Relaxed structures from a DFT study of Sr on C's site in SiC (F-43m)

They can include metastable forms, forms that only their symmetry keeps from distorting, and reference structures, such as a clean host or a free molecule. Many lattices were held, and may come from another functional.

A supercell with the defect (31 C, 32 Si and 1 Sr atoms, charge +4), relaxed in r2SCAN:
64
Lattice="0 8.7081 0 -8.7081 0 0 0 0 8.7081" pbc="T T T"
Si -4.331 0.003 0.005
Si -2.195 2.174 0.005
Si -8.703 4.375 0.005
Si -6.532 6.511 0.005
Sr -7.617 1.091 1.09
C -3.263 1.089 1.091
C -5.43 3.276 1.113
C -1.096 3.276 1.069
C -7.617 5.443 1.091
C -3.263 5.443 1.091
C -5.43 7.61 1.068
C -1.096 7.61 1.113
Si -2.195 0.003 2.176
Si -4.331 2.174 2.176
Si -6.532 4.375 2.176
Si -2.212 4.391 2.199
Si -8.703 6.511 2.176
Si -4.315 6.494 2.199
Si -0.457 2.636 2.638
Si -6.071 8.25 2.637
C -5.43 1.111 3.278
C -1.097 1.067 3.278
C -7.595 3.276 3.278
C -3.274 3.266 3.268
C -5.44 5.432 3.268
C -1.086 5.453 3.268
C -7.64 7.61 3.278
C -3.253 7.62 3.268
Si -8.703 0.003 4.377
Si -6.532 2.174 4.377
Si -2.212 2.198 4.393
Si -4.349 4.358 4.359
Si -0.018 4.391 4.393
Si -6.509 6.494 4.393
Si -2.178 6.528 4.359
Si -4.315 8.688 4.393
C -7.617 1.089 5.445
C -3.263 1.089 5.445
C -5.44 3.266 5.434
C -7.617 5.443 5.445
C -3.263 5.443 5.445
C -1.086 7.62 5.434
C -1.086 3.266 5.455
C -5.44 7.62 5.455
Si -6.532 0.003 6.513
Si -8.703 2.174 6.513
Si -4.315 2.198 6.496
Si -6.509 4.391 6.496
Si -2.178 4.357 6.53
Si -4.349 6.528 6.53
Si -0.018 6.494 6.496
Si -2.212 8.688 6.496
C -5.43 1.067 7.612
C -1.096 1.111 7.612
C -7.639 3.276 7.612
C -3.253 3.266 7.622
C -1.086 5.432 7.622
C -5.44 5.453 7.622
C -7.595 7.61 7.612
C -3.274 7.62 7.622
Si -6.07 2.636 8.251
Si -0.456 8.25 8.252
Si -4.315 4.391 8.69
Si -2.212 6.494 8.69

A supercell with the defect (107 C, 108 Si and 1 Sr atoms, charge +4), relaxed in r2SCAN:
216
Lattice="0 13.0622 0 -13.0622 0 0 0 0 13.0622" pbc="T T T"
Si -0.002 4.395 0.001
Si -8.668 13.061 0.002
Sr -12.013 1.049 1.128
C -7.611 1.088 1.089
C -3.274 1.089 1.088
C -9.787 3.276 1.109
C -5.443 3.27 1.088
C -1.103 3.28 1.066
C -11.974 5.451 1.089
C -7.603 5.459 1.1
C -3.285 5.462 1.078
C -9.793 7.619 1.088
C -5.443 7.62 1.088
C -1.092 7.62 1.089
C -11.973 9.788 1.088
C -7.601 9.778 1.078
C -3.283 9.78 1.099
C -9.783 11.959 1.066
C -5.443 11.97 1.089
C -1.099 11.964 1.108
Si -2.216 0.001 2.177
Si -8.668 2.176 2.179
Si -4.37 2.181 2.18
Si -10.887 4.395 2.179
Si -6.521 4.359 2.185
Si -2.241 4.417 2.194
Si -8.704 6.542 2.185
Si -4.366 6.544 2.183
Si -0.004 6.548 2.181
Si -10.882 8.692 2.18
Si -6.519 8.697 2.183
Si -2.181 8.699 2.184
Si -8.645 10.822 2.194
Si 0 10.846 2.177
Si -4.363 10.881 2.184
Si -6.514 13.059 2.181
Si -0.469 2.654 2.646
Si -10.409 12.594 2.646
C -9.783 1.111 3.281
C -5.443 1.089 3.269
C -1.099 1.069 3.276
C -11.951 3.28 3.281
C -7.618 3.267 3.267
C -3.283 3.271 3.27
C -9.796 5.445 3.267
C -5.444 5.447 3.269
C -1.094 5.459 3.271
C -11.974 7.62 3.269
C -7.615 7.619 3.269
C -3.27 7.621 3.269
C -9.791 9.779 3.27
C -5.441 9.793 3.269
C -1.09 9.795 3.267
C -11.993 11.964 3.276
C -7.604 11.969 3.271
C -3.267 11.973 3.267
Si 0 0.001 4.393
Si -10.884 2.179 4.395
Si -6.521 2.184 4.359
Si -2.238 2.195 4.415
Si -8.705 4.358 4.358
Si -4.369 4.369 4.368
Si -0.017 4.417 4.418
Si -10.879 6.541 4.359
Si -6.529 6.533 4.361
Si -2.192 6.547 4.369
Si -8.693 8.693 4.368
Si -4.355 8.707 4.361
Si -0.007 8.699 4.359
Si -10.867 10.824 4.415
Si -6.515 10.871 4.369
Si -2.18 10.882 4.357
Si -8.645 13.046 4.418
Si -4.363 13.056 4.359
C -9.795 3.268 5.446
C -5.444 3.269 5.447
C -7.62 5.442 5.442
C -3.269 5.446 5.446
C -9.794 7.619 5.447
C -5.443 7.62 5.445
C -1.091 7.621 5.447
C -7.616 9.794 5.446
C -3.265 9.798 5.442
C -5.441 11.971 5.447
C -1.09 11.973 5.444
C -11.973 1.089 5.451
C -7.601 1.099 5.462
C -3.283 1.079 5.46
C -1.093 3.271 5.46
C -11.963 5.462 5.462
C -11.984 9.78 5.46
C -9.791 11.97 5.46
Si -8.703 2.184 6.541
Si -4.365 2.185 6.542
Si -0.003 2.181 6.547
Si -10.878 4.359 6.541
Si -6.529 4.362 6.533
Si -2.191 4.369 6.546
Si -8.701 6.533 6.533
Si -4.358 6.536 6.536
Si -0.006 6.544 6.543
Si -10.878 8.697 6.542
Si -6.526 8.704 6.536
Si -2.184 8.707 6.533
Si -8.693 10.871 6.546
Si -4.355 10.879 6.533
Si -0.007 10.881 6.54
Si -10.882 13.06 6.547
Si -6.519 13.056 6.543
Si -2.181 13.056 6.54
C -9.793 1.089 7.62
C -5.443 1.09 7.62
C -1.092 1.089 7.62
C -11.973 3.27 7.62
C -7.616 3.269 7.619
C -3.27 3.269 7.621
C -9.794 5.447 7.619
C -5.443 5.445 7.62
C -1.092 5.447 7.621
C -11.973 7.62 7.62
C -7.618 7.62 7.62
C -3.268 7.62 7.62
C -9.794 9.793 7.621
C -5.443 9.795 7.62
C -1.091 9.793 7.618
C -11.974 11.97 7.62
C -7.615 11.971 7.621
C -3.27 11.971 7.618
Si -10.882 2.18 8.692
Si -6.52 2.184 8.697
Si -2.182 2.184 8.698
Si -8.693 4.369 8.693
Si -4.356 4.362 8.707
Si -0.008 4.359 8.698
Si -10.878 6.543 8.697
Si -6.526 6.536 8.704
Si -2.184 6.533 8.706
Si -8.701 8.707 8.707
Si -4.358 8.704 8.703
Si -0.006 8.697 8.696
Si -10.879 10.881 8.698
Si -6.529 10.879 8.706
Si -2.192 10.871 8.692
Si -8.704 13.055 8.698
Si -4.366 13.056 8.696
Si -0.004 13.059 8.691
C -11.974 1.088 9.789
C -7.603 1.077 9.78
C -3.285 1.099 9.778
C -9.792 3.27 9.783
C -5.442 3.269 9.793
C -1.09 3.267 9.795
C -7.617 5.446 9.794
C -3.265 5.442 9.797
C -11.985 5.459 9.78
C -9.794 7.62 9.793
C -5.443 7.62 9.795
C -1.092 7.619 9.792
C -11.963 9.778 9.778
C -7.62 9.797 9.797
C -3.269 9.794 9.793
C -9.796 11.973 9.795
C -5.444 11.971 9.792
C -1.094 11.969 9.781
Si -8.645 2.196 10.822
Si -0.002 2.176 10.845
Si -10.867 4.418 10.822
Si -0.017 10.822 10.822
Si -2.241 13.046 10.822
Si -10.887 13.061 10.845
Si -4.364 2.184 10.88
Si -6.516 4.369 10.87
Si -2.181 4.358 10.882
Si -8.693 6.547 10.87
Si -4.356 6.533 10.878
Si -0.008 6.542 10.881
Si -10.878 8.699 10.88
Si -6.529 8.707 10.878
Si -2.191 8.693 10.87
Si -8.705 10.882 10.882
Si -4.369 10.871 10.87
Si -6.521 13.055 10.881
C -9.787 1.069 11.964
C -5.443 1.089 11.97
C -1.103 1.111 11.96
C -11.994 3.276 11.964
C -7.606 3.27 11.969
C -3.269 3.268 11.972
C -5.442 5.447 11.971
C -1.09 5.445 11.973
C -9.792 5.456 11.969
C -11.973 7.619 11.97
C -7.616 7.62 11.971
C -3.27 7.619 11.971
C -9.795 9.794 11.972
C -5.444 9.793 11.971
C -1.093 9.779 11.969
C -11.951 11.959 11.96
C -7.618 11.973 11.973
C -3.283 11.97 11.968
Si -10.445 2.618 12.622
Si -0.469 12.594 12.586
Si -8.645 4.418 13.044
Si -2.238 10.824 13.044
Si -6.515 2.18 13.059
Si -2.218 2.179 13.061
Si -4.364 4.359 13.055
Si -10.882 6.547 13.059
Si -6.52 6.543 13.055
Si -2.182 6.541 13.056
Si -8.703 8.699 13.055
Si -4.365 8.697 13.055
Si -0.003 8.692 13.059
Si -10.884 10.845 13.061
Si -6.521 10.881 13.056
Si -4.37 13.06 13.059

A supercell with the defect (31 C, 32 Si and 1 Sr atoms, charge +4), relaxed in HSE06 with r2SCAN's correction to the forces for the k-mesh:
64
Lattice="0 8.6873 0 -8.6873 0 0 0 0 8.6873" pbc="T T T"
Si -4.321 0.004 0.002
Si -2.192 2.17 0.002
Si -8.684 4.366 0.002
Si -6.517 6.495 0.002
Sr -7.602 1.085 1.087
C -3.259 1.085 1.087
C -5.42 3.267 1.108
C -1.097 3.267 1.066
C -7.602 5.429 1.087
C -3.259 5.429 1.087
C -5.42 7.59 1.066
C -1.097 7.59 1.108
Si -2.192 0.004 2.168
Si -4.321 2.17 2.168
Si -6.517 4.366 2.168
Si -2.209 4.383 2.189
Si -8.684 6.495 2.168
Si -4.304 6.478 2.189
Si -0.452 2.626 2.624
Si -6.061 8.235 2.624
C -5.42 1.106 3.269
C -1.097 1.064 3.269
C -7.582 3.267 3.269
C -3.266 3.257 3.259
C -5.43 5.421 3.259
C -1.087 5.436 3.259
C -7.623 7.59 3.269
C -3.251 7.6 3.259
Si -4.34 4.347 4.346
Si -2.174 6.514 4.346
Si -8.684 0.004 4.364
Si -6.517 2.17 4.364
Si -2.209 2.191 4.381
Si -0.018 4.383 4.381
Si -6.496 6.478 4.381
Si -4.304 8.67 4.381
C -7.602 1.085 5.431
C -3.259 1.085 5.431
C -5.43 3.257 5.423
C -1.087 3.257 5.438
C -7.602 5.429 5.431
C -3.259 5.429 5.431
C -5.43 7.6 5.438
C -1.087 7.6 5.423
Si -6.517 0.004 6.493
Si -8.684 2.17 6.493
Si -4.304 2.191 6.476
Si -2.174 4.347 6.512
Si -6.496 4.383 6.476
Si -4.34 6.514 6.512
Si -0.018 6.478 6.476
Si -2.209 8.67 6.476
C -5.42 1.064 7.592
C -1.097 1.106 7.592
C -7.623 3.267 7.592
C -3.251 3.257 7.602
C -5.43 5.436 7.602
C -1.087 5.421 7.602
C -7.582 7.59 7.592
C -3.266 7.6 7.602
Si -6.061 2.626 8.233
Si -0.452 8.235 8.233
Si -4.304 4.383 8.668
Si -2.209 6.478 8.668

A supercell with the defect (31 C, 32 Si and 1 Sr atoms, charge +4), relaxed in PBEsol with r2SCAN's correction to the forces for the k-mesh:
64
Lattice="0 8.7165 0 -8.7165 0 0 0 0 8.7165" pbc="T T T"
Si -4.335 0.004 0.002
Si -2.2 2.177 0.002
Si -8.713 4.381 0.002
Si -6.539 6.516 0.002
Sr -7.628 1.089 1.09
C -3.27 1.089 1.09
C -5.437 3.279 1.115
C -1.102 3.279 1.066
C -7.628 5.447 1.09
C -3.27 5.447 1.09
C -5.437 7.614 1.066
C -1.102 7.614 1.115
Si -2.2 0.004 2.176
Si -4.335 2.177 2.176
Si -6.539 4.381 2.176
Si -2.216 4.397 2.197
Si -8.713 6.516 2.176
Si -4.32 6.501 2.197
Si -0.456 2.637 2.635
Si -6.08 8.261 2.635
C -5.437 1.113 3.281
C -1.102 1.064 3.281
C -7.603 3.279 3.281
C -3.277 3.268 3.27
C -5.449 5.439 3.27
C -1.091 5.455 3.27
C -7.652 7.614 3.281
C -3.262 7.626 3.27
Si -8.713 0.004 4.379
Si -6.539 2.177 4.379
Si -2.216 2.199 4.395
Si -4.354 4.363 4.361
Si -0.018 4.397 4.395
Si -6.517 6.501 4.395
Si -2.182 6.535 4.361
Si -4.32 8.698 4.395
C -7.628 1.089 5.449
C -3.27 1.089 5.449
C -5.449 3.268 5.441
C -7.628 5.447 5.449
C -3.27 5.447 5.449
C -1.091 7.626 5.441
C -1.091 3.268 5.457
C -5.449 7.626 5.457
Si -6.539 0.004 6.515
Si -8.713 2.177 6.515
Si -4.32 2.199 6.499
Si -6.517 4.397 6.499
Si -2.182 4.363 6.533
Si -4.354 6.535 6.533
Si -0.018 6.501 6.499
Si -2.216 8.698 6.499
C -5.437 1.064 7.616
C -1.102 1.113 7.616
C -7.652 3.279 7.616
C -3.262 3.268 7.628
C -1.091 5.439 7.628
C -5.449 5.455 7.628
C -7.603 7.614 7.616
C -3.277 7.626 7.628
Si -6.08 2.637 8.259
Si -0.456 8.261 8.259
Si -4.32 4.397 8.697
Si -2.216 6.501 8.697
